Trigonal Ni2SeS3 from first principles

The starting structure is a calculated one from the Alexandria database (agm005691915).

Structure relaxed by r2SCAN+D3(BJ) in our DFT code. Also run on that structure: the hybrid HSE06+D3(BJ) (VASP) and the hybrid HISS (our DFT code). Relaxed separately: rVV10 (our DFT code).

Computing times, on virtual CPUs of a shared AMD EPYC server
Method | k-points | One run
r2SCAN+D3(BJ) (our DFT code) | 6×6×7 | 82 s on 1 CPU
r2SCAN+D3(BJ) (VASP) | 6×6×7 | not given
rVV10 (our DFT code) | 6×6×7 | 50 s on 1 CPU
MS1 (VASP) | 6×6×7 | not given
r2SCAN (our DFT code) | 6×6×7 | 72 s on 2 CPUs
HSE06+D3(BJ) (VASP) | 6×6×6 | not given
HISS (our DFT code) | 6×6×7 | 98 s on 8 CPUs
PBEsol+DMFT (w2dynamics) | 8×6×6 | not given
One run is the wall time to compute the 12-atom cell from scratch, at fixed geometry with those k-points, plus any analysis of its bands, orbitals and charges, which differs between methods. HSE06+D3(BJ) (VASP) takes its exact exchange from every second k-point along each axis. DMFT's k-points and times are for primitive cells, which can have fewer atoms, and one run covers its bands and all the iterations of its loop.

The properties listed below are for a state with no moment on Ni. The formation energy's elemental references include the S8 molecule. HSE06+D3(BJ) tends to make a metal's bands too wide and its moments too large, so a GGA is often nearer to measurement. HISS tends to make a metal's bands too wide and its moments too large, so a GGA is often nearer to measurement. HISS is a doubly range-separated hybrid on PBE, with exact exchange only at middle range. The density of states is a broadened average over interpolated bands, and can be 20% or more from the value at the Fermi level itself.

data_Ni2SeS3
_symmetry_space_group_name_H-M 'P-3m1'
_symmetry_Int_Tables_number 164
_cell_length_a 6.783
_cell_length_b 6.783
_cell_length_c 4.833
_cell_angle_alpha 90
_cell_angle_beta 90
_cell_angle_gamma 120
loop_
_atom_site_label
_atom_site_fract_x
_atom_site_fract_y
_atom_site_fract_z
S1 0.3379 0.1689 0.2298
Ni1 0 0 0
Ni2 0 0.5 0
Se1 0.3333 0.6667 0.2822

At 0 K, rVV10 finds no imaginary vibration at the zone centre.

Property | Method and value
Formation energy (eV/atom) | r2SCAN+D3(BJ) gives −0.403, rVV10 gives −0.354
Volume per atom (Å³) | r2SCAN+D3(BJ) gives 16.05, rVV10 gives 16.92
Bulk modulus (GPa) | rVV10 gives 63
Density of states within 0.4 eV of E_F (states/eV per atom) | r2SCAN+D3(BJ) gives 0.40, HSE06+D3(BJ) gives 0.28, rVV10 gives 0.46, HISS gives 0.27
Shear modulus (GPa) | rVV10 gives 29
Highest phonon at Γ (cm⁻¹) | rVV10 gives 333

It has no band gap in r2SCAN+D3(BJ), and the states at the Fermi level are mainly S p and Ni d. It has none in HSE06+D3(BJ) or HISS either. Dynamical mean-field theory (PBEsol+DMFT in w2dynamics; U = 8.5 eV and J = 0.93 eV on Ni d; a static U of 3 eV on S p and 3 eV on Se p) describes the paramagnet at 600 K. Such results depend on U and J, and some true Mott insulators stay metals. The paramagnet is a Fermi liquid. It has a mass enhancement of 1.2 and no large unscreened d moment.